Relaxed structures: GaBSb2

One point defect at a time was put into GaBSb2: Sb-on-Ga antisite; Sb vacancy (next to 3 B and 1 Ga). The perfect cell has 28 atoms. Its lattice was held, and the atoms relaxed.

A neutral Sb-on-Ga antisite in GaBSb2 (R3m), 28-atom cell, relaxed in r2SCAN (VASP):
{"group": "R3", "cell": {"a": 10.639, "c": 20.027}, "sites": [["B", "3a", 0, 0, 0.4443], ["B", "9b", 0.0498, 0.8029, 0.1138], ["B", "9b", 0.1427, 0.4303, 0.4438], ["Ga", "9b", 0.0495, 0.8133, 0.6143], ["Ga", "9b", 0.1469, 0.4306, 0.9461], ["Sb", "3a", 0, 0, 0.1154], ["Sb", "3a", 0, 0, 0.5588], ["Sb", "3a", 0, 0, 0.9584], ["Sb", "9b", 0.046, 0.809, 0.7444], ["Sb", "9b", 0.0508, 0.8069, 0.2283], ["Sb", "9b", 0.1356, 0.4209, 0.5571], ["Sb", "9b", 0.144, 0.4294, 0.0768]]}

A neutral Sb-on-Ga antisite in GaBSb2 (R3m), 28-atom cell, relaxed in PBEsol (VASP):
{"group": "R3", "cell": {"a": 10.568, "c": 19.974}, "sites": [["B", "3a", 0, 0, 0.4438], ["B", "9b", 0.05, 0.8027, 0.1133], ["B", "9b", 0.1428, 0.4303, 0.4436], ["Ga", "9b", 0.0503, 0.8142, 0.6149], ["Ga", "9b", 0.1476, 0.4308, 0.9463], ["Sb", "3a", 0, 0, 0.1156], ["Sb", "3a", 0, 0, 0.5578], ["Sb", "3a", 0, 0, 0.9599], ["Sb", "9b", 0.0459, 0.8091, 0.7448], ["Sb", "9b", 0.0516, 0.8066, 0.2277], ["Sb", "9b", 0.1357, 0.4213, 0.5567], ["Sb", "9b", 0.1438, 0.4295, 0.077]]}

A neutral Sb vacancy (next to 3 B and 1 Ga) in GaBSb2 (R3m), 28-atom cell, relaxed in r2SCAN (VASP):
{"group": "R3", "cell": {"a": 10.639, "c": 20.027}, "sites": [["B", "3a", 0, 0, 0.4417], ["B", "9b", 0.047, 0.8183, 0.1073], ["B", "9b", 0.1463, 0.4337, 0.4422], ["Ga", "3a", 0, 0, 0.0928], ["Ga", "9b", 0.0618, 0.8116, 0.6075], ["Ga", "9b", 0.1417, 0.4182, 0.9434], ["Sb", "3a", 0, 0, 0.5558], ["Sb", "9b", 0.0493, 0.8072, 0.7391], ["Sb", "9b", 0.0552, 0.8132, 0.2222], ["Sb", "9b", 0.1399, 0.425, 0.0757], ["Sb", "9b", 0.1727, 0.4694, 0.556]]}

A neutral Sb vacancy (next to 3 B and 1 Ga) in GaBSb2 (R3m), 28-atom cell, relaxed in PBEsol (VASP):
{"group": "R3", "cell": {"a": 10.568, "c": 19.974}, "sites": [["B", "3a", 0, 0, 0.4414], ["B", "9b", 0.0469, 0.8177, 0.1069], ["B", "9b", 0.1461, 0.4335, 0.4421], ["Ga", "3a", 0, 0, 0.093], ["Ga", "9b", 0.0641, 0.8126, 0.6078], ["Ga", "9b", 0.1408, 0.4179, 0.9438], ["Sb", "3a", 0, 0, 0.5554], ["Sb", "9b", 0.049, 0.8071, 0.7395], ["Sb", "9b", 0.0551, 0.8128, 0.2216], ["Sb", "9b", 0.1397, 0.4251, 0.0762], ["Sb", "9b", 0.1749, 0.4732, 0.5557]]}
